Relaxed structures: MgGeN2

In MgGeN2, every Ge atom was replaced by Si or Sn. Each began in the structure of MgGeN2, and the atoms and the lattice relaxed within its symmetry.

MgSiN2 (P-6m2), unstable to distortion according to a learned potential, relaxed in PBEsol (GPAW):
{"group": "P-6m2", "cell": {"a": 3.387, "c": 3.966}, "sites": [["Mg", "1b", 0, 0, 0.5], ["N", "1a", 0, 0, 0], ["N", "1d", "1/3", "2/3", 0.5], ["Si", "1c", "1/3", "2/3", 0]]}

MgSiN2 (P-6m2), held on the lattice of MgGeN2, relaxed in PBEsol (GPAW):
{"group": "P-6m2", "cell": {"a": 3.505, "c": 4.141}, "sites": [["Mg", "1b", 0, 0, 0.5], ["N", "1a", 0, 0, 0], ["N", "1d", "1/3", "2/3", 0.5], ["Si", "1c", "1/3", "2/3", 0]]}
